Orthorhombic Hf3GeC from first principles

Hf3GeC was built from Hf3SiC (Cmcm) by replacing Si by Ge.

Structure relaxed by r2SCAN in a DFT program. Relaxed separately: the hybrid HSE06, PBEsol and the machine-learned potential MACE-MPA-0.

Computing times, on virtual CPUs of a shared Intel Xeon server
Method | k-points | One run
r2SCAN | 10×10×4 | 4.2 min on 2 CPUs
PBEsol | 10×10×4 | 2.9 min on 2 CPUs
r2SCAN+rVV10 | 10×10×4 | 2.6 min on 2 CPUs
HSE06 | 10×10×4 | 2.7 min on 16 CPUs
MACE-MPA-0 | n/a | under 1 s on 1 CPU
One run is the wall time to compute the 10-atom cell from scratch, at fixed geometry with those k-points, plus any analysis of its bands, orbitals and charges, which differs between methods.

The formation energy's elemental references include diamond-cubic C. HSE06 tends to make a metal's bands too wide and its moments too large, so a GGA is often nearer to measurement. The density of states is a broadened average over interpolated bands, and can be 20% or more from the value at the Fermi level itself.

data_Hf3GeC
_symmetry_space_group_name_H-M 'Cmcm'
_symmetry_Int_Tables_number 63
_cell_length_a 3.455
_cell_length_b 11.091
_cell_length_c 8.711
_cell_angle_alpha 90
_cell_angle_beta 90
_cell_angle_gamma 90
loop_
_atom_site_label
_atom_site_fract_x
_atom_site_fract_y
_atom_site_fract_z
C1 0 0 0
Ge1 0 0.2516 0.25
Hf1 0 0.055 0.75
Hf2 0 0.6301 0.0508

At 0 K, r2SCAN finds no imaginary vibration at the zone centre.

Formation energy (eV/atom): r2SCAN gives −0.890, HSE06 gives −0.872, PBEsol gives −0.849, MACE-MPA-0 gives −0.827
Volume per atom (Å³): r2SCAN gives 16.69, HSE06 gives 16.75, PBEsol gives 16.36, MACE-MPA-0 gives 16.61
Bulk modulus (GPa): PBEsol gives 168, MACE-MPA-0 gives 164
Density of states at E_F (states/eV per atom): r2SCAN gives 0.45, HSE06 gives 0.37, PBEsol gives 0.50
Shear modulus (GPa): PBEsol gives 101, MACE-MPA-0 gives 85
Debye temperature from elasticity (K): PBEsol gives 369, MACE-MPA-0 gives 340
Highest phonon at Γ (cm⁻¹): r2SCAN gives 628, PBEsol gives 636, MACE-MPA-0 gives 496

It has no band gap in r2SCAN, and the states at the Fermi level are mainly Hf d. It has none in HSE06 either.